Relaxed structures: MnCoPt6

A uniaxial stress strained MnCoPt6 along [100]. Positive strain is tensile. The atoms and the rest of the lattice relaxed, so that the only stress is the imposed one.

MnCoPt6 (P4mm), +0.5% uniaxial strain along [100], spin-polarized, relaxed in PBEsol:
{"group": "Pmm2", "cell": {"a": 3.844, "b": 3.87, "c": 7.7}, "sites": [["Co", "1a", 0, 0, 0.0034], ["Mn", "1a", 0, 0, 0.4976], ["Pt", "1b", 0, 0.5, 0.2471], ["Pt", "1b", 0, 0.5, 0.7526], ["Pt", "1c", 0.5, 0, 0.247], ["Pt", "1c", 0.5, 0, 0.7527], ["Pt", "1d", 0.5, 0.5, 0.5], ["Pt", "1d", 0.5, 0.5, 0.9995]]}

MnCoPt6 (P4mm), +1% uniaxial strain along [100], spin-polarized, relaxed in PBEsol:
{"group": "Pmm2", "cell": {"a": 3.838, "b": 3.889, "c": 7.686}, "sites": [["Co", "1a", 0, 0, 0.0034], ["Mn", "1a", 0, 0, 0.4976], ["Pt", "1b", 0, 0.5, 0.2471], ["Pt", "1b", 0, 0.5, 0.7526], ["Pt", "1c", 0.5, 0, 0.247], ["Pt", "1c", 0.5, 0, 0.7528], ["Pt", "1d", 0.5, 0.5, 0.4999], ["Pt", "1d", 0.5, 0.5, 0.9995]]}

MnCoPt6 (P4mm), +1.5% uniaxial strain along [100], spin-polarized, relaxed in PBEsol:
{"group": "Pmm2", "cell": {"a": 3.832, "b": 3.909, "c": 7.673}, "sites": [["Co", "1a", 0, 0, 0.0034], ["Mn", "1a", 0, 0, 0.4976], ["Pt", "1b", 0, 0.5, 0.2471], ["Pt", "1b", 0, 0.5, 0.7525], ["Pt", "1c", 0.5, 0, 0.247], ["Pt", "1c", 0.5, 0, 0.7529], ["Pt", "1d", 0.5, 0.5, 0.4999], ["Pt", "1d", 0.5, 0.5, 0.9995]]}

MnCoPt6 (P4mm), +1.5% uniaxial strain along [100], other dimensions held, spin-polarized, relaxed in PBEsol:
{"group": "Pmm2", "cell": {"a": 3.851, "b": 3.909, "c": 7.714}, "sites": [["Co", "1a", 0, 0, 0.0034], ["Mn", "1a", 0, 0, 0.4976], ["Pt", "1b", 0, 0.5, 0.247], ["Pt", "1b", 0, 0.5, 0.7527], ["Pt", "1c", 0.5, 0, 0.2468], ["Pt", "1c", 0.5, 0, 0.753], ["Pt", "1d", 0.5, 0.5, 0.4999], ["Pt", "1d", 0.5, 0.5, 0.9995]]}
